Relaxed structures: TiO2

One point defect at a time was put into TiO2: Ti vacancy; Li interstitial. The perfect cell has 24 atoms. Its lattice was held, and the atoms relaxed.

A neutral Ti vacancy in TiO2 (Pbcn), 24-atom cell, spin-polarized, relaxed in PBEsol (VASP):
23
Lattice="-4.5412 0 -4.8858 4.5412 0 -4.8858 4.5412 -5.4979 0" pbc="T T T"
Ti 2.209 -3.641 -8.704
Ti 0 -0.952 -8.55
O 5.616 -4.846 -7.729
O 1.233 -2.092 -7.724
O -1.02 -0.554 -6.991
O 3.244 -3.409 -6.91
Ti 4.485 -4.56 -6.136
Ti 2.271 -1.841 -6.107
O 0.965 -0.684 -5.375
O 1.297 -3.409 -5.304
O 5.68 -3.446 -5.262
O -3.521 -0.554 -5.223
O 3.47 -4.864 -4.494
O 8.008 -4.846 -4.486
O 3.309 -2.092 -4.491
O -1.137 -2.181 -4.225
Ti 0 -0.838 -3.664
Ti 2.333 -3.641 -3.51
O 1.137 -2.181 -3.104
O 5.612 -4.864 -2.834
O 3.403 -3.446 -2.067
O -0.965 -0.684 -1.954
Ti 4.598 -4.56 -1.193

A neutral Li interstitial in TiO2 (Pbcn), 24-atom cell, relaxed in PBEsol (VASP):
25
Lattice="-4.5412 0 -4.8858 4.5412 0 -4.8858 4.5412 -5.4979 0" pbc="T T T"
Ti 2.271 -3.642 -8.55
Ti -0.168 -0.901 -8.529
O 5.595 -4.855 -7.755
O 1.223 -2.048 -7.759
O 3.313 -3.409 -6.931
O -1.066 -0.645 -6.895
Ti 4.541 -4.568 -6.107
Ti 2.275 -1.872 -6.144
O 1.211 -3.411 -5.298
O 5.769 -3.409 -5.283
O 1.066 -0.645 -5.32
O -3.496 -0.68 -5.238
O 3.487 -4.855 -4.46
O 8.023 -4.849 -4.489
O 3.289 -2.112 -4.498
O -1.223 -2.048 -4.456
Ti 2.271 -3.608 -3.664
Ti 0.168 -0.901 -3.685
Li -2.271 -0.645 -3.664
O 5.601 -4.849 -2.84
O 1.252 -2.112 -2.831
O -1.046 -0.68 -2.091
O 3.33 -3.411 -2.031
Ti 4.541 -4.592 -1.221
Ti 2.266 -1.872 -1.184
